Crystal record: Nb6InPt (Pm-3)

Nb6InPt was built from Nb3Pt (Pm-3n) by making a 1 + 1 superlattice of Pt and In (001) planes.

We optimised the atoms and lattice with plane-wave r2SCAN in VASP, keeping the symmetry. For comparison we relaxed it with PBEsol (VASP) and the machine-learned potential SevenNet-l3i5.

Computing times, on virtual CPUs of a shared Intel Xeon server
Method | k-points | One run
r2SCAN (VASP) | 8×8×8 | not given
r2SCAN (GPAW) | 8×8×8 | 2.2 min on 8 CPUs
PBEsol (VASP) | 8×8×8 | not given
rSCAN (VASP) | 8×8×8 | not given
SevenNet-l3i5 | n/a | under 1 s on 1 CPU
One run is the wall time to compute the 8-atom cell from scratch, at fixed geometry with those k-points, plus any analysis of its bands, orbitals and charges, which differs between methods.

The density of states is a broadened average over interpolated bands, and can be 20% or more from the value at the Fermi level itself.

The crystal is cubic, Pm-3 (No. 200), with a = 5.232 Å. Its sites are Nb 6f (0, 1/2, 0.258); In 1a (0, 0, 0); Pt 1b (1/2, 1/2, 1/2).

Property | r2SCAN | PBEsol | SevenNet-l3i5
Formation energy (eV/atom) | −0.248 | −0.217 | −0.190
Volume per atom (Å³) | 17.90 | 17.46 | 18.21
Bulk modulus (GPa) | n/a | n/a | 173
Density of states within 0.4 eV of E_F (states/eV per atom) | 1.11 | 1.13 | n/a

It has no band gap in r2SCAN, and the states at the Fermi level are mainly Nb d.

At 0 K, SevenNet-l3i5 finds no imaginary vibration in a supercell of 64 atoms.